Relaxed structures: InAu3Sn

Films of InAu3Sn with (100) faces were cut to different thicknesses. Each has the bulk's composition, and bare surfaces. Indices refer to the conventional cell of the ordered crystal (Pmmn). The in-plane lattice was held at the bulk's, and all atoms relaxed.

InAu3Sn (Pmmn), relaxed in PBEsol (VASP):
{"group": "Pmmn", "origin": 2, "cell": {"a": 3.708, "b": 5.644, "c": 9.822}, "sites": [["Au", "2a", 0.25, 0.25, 0.8781], ["Au", "4e", 0.25, 0.0032, 0.296], ["In", "2a", 0.25, 0.25, 0.5415], ["Sn", "2b", 0.25, 0.75, 0.9049]]}

The (100) surface of InAu3Sn (Pmmn), 3.7 Å film, relaxed in r2SCAN (VASP):
10
Lattice="5.5966 0 0 0 9.7682 0 0 0 14.8483" pbc="T T F"
In 2.798 4.192 5.496
Au 2.798 1.321 6.653
Au 1.405 6.262 6.925
Au 4.192 6.262 6.925
Sn 0 1.154 7.115
Sn 2.798 8.614 7.733
Au 1.393 3.506 7.923
Au 4.203 3.506 7.923
Au 0 8.447 8.195
In 0 5.576 9.352

The (100) surface of InAu3Sn (Pmmn), 3.7 Å film, relaxed in PBEsol (VASP):
10
Lattice="5.6446 0 0 0 9.8242 0 0 0 14.8483" pbc="T T F"
In 2.822 4.266 5.477
Au 2.822 1.355 6.791
Au 1.428 6.275 7.006
Au 4.217 6.275 7.006
Sn 0 1.178 7.164
Sn 2.822 8.646 7.684
Au 1.394 3.549 7.842
Au 4.25 3.549 7.842
Au 0 8.469 8.057
In 0 5.558 9.372

The (100) surface of InAu3Sn (Pmmn), 5.5 Å film, relaxed in r2SCAN (VASP):
15
Lattice="5.5966 0 0 0 9.7682 0 0 0 16.6965" pbc="T T F"
In 2.798 4.406 6.305
Au 2.798 1.212 6.498
Au 1.418 6.834 6.547
Au 4.179 6.834 6.547
Sn 0 0.96 6.596
Au 1.39 2.967 8.348
Au 4.206 2.967 8.348
In 0 5.303 8.348
Au 0 8.615 8.348
Sn 2.798 8.828 8.348
Sn 0 0.96 10.1
Au 1.418 6.834 10.15
Au 4.179 6.834 10.15
Au 2.798 1.212 10.198
In 2.798 4.406 10.391

The (100) surface of InAu3Sn (Pmmn), 5.5 Å film, relaxed in PBEsol (VASP):
15
Lattice="5.6446 0 0 0 9.8242 0 0 0 16.6965" pbc="T T F"
In 2.822 4.473 6.41
Sn 0 0.951 6.647
Au 2.822 1.247 6.558
Au 1.438 6.875 6.635
Au 4.206 6.875 6.635
Au 1.398 2.954 8.348
Au 4.247 2.954 8.348
In 0 5.278 8.348
Au 0 8.633 8.348
Sn 2.822 8.904 8.348
Sn 0 0.951 10.05
Au 2.822 1.247 10.138
Au 1.438 6.875 10.062
Au 4.206 6.875 10.062
In 2.822 4.473 10.287

The (100) surface of InAu3Sn (Pmmn), 7.4 Å film, relaxed in r2SCAN (VASP):
20
Lattice="5.5966 0 0 0 9.7682 0 0 0 18.5448" pbc="T T F"
In 2.798 4.23 6.189
Au 2.798 1.328 6.324
Sn 0 1.033 6.52
Au 1.397 6.637 6.515
Au 4.199 6.637 6.515
Sn 2.798 8.774 7.881
Au 1.384 2.826 8.405
Au 4.212 2.826 8.405
In 0 5.223 8.415
Au 0 8.775 8.368
In 2.798 4.545 10.13
Au 1.414 6.942 10.139
Au 4.183 6.942 10.139
Au 2.798 0.993 10.177
Sn 0 0.995 10.663
Au 1.401 3.131 12.03
Au 4.195 3.131 12.03
Sn 2.798 8.735 12.025
Au 0 8.44 12.22
In 0 5.538 12.356

The (100) surface of InAu3Sn (Pmmn), 7.4 Å film, relaxed in PBEsol (VASP):
20
Lattice="5.6446 0 0 0 9.8242 0 0 0 18.5448" pbc="T T F"
In 2.822 4.505 6.316
Au 2.822 1.103 6.642
Sn 0 0.81 6.69
Au 1.421 6.853 6.687
Au 4.223 6.853 6.687
Au 1.385 2.956 8.177
Au 4.26 2.956 8.177
Sn 2.822 8.766 8.407
In 0 5.32 8.496
Au 0 8.565 8.477
In 2.822 4.504 10.049
Sn 0 1.058 10.138
Au 2.822 1.259 10.068
Au 1.438 6.868 10.368
Au 4.207 6.868 10.368
Au 1.401 2.971 11.858
Au 4.244 2.971 11.858
Au 0 8.722 11.903
Sn 2.822 9.014 11.855
In 0 5.319 12.229
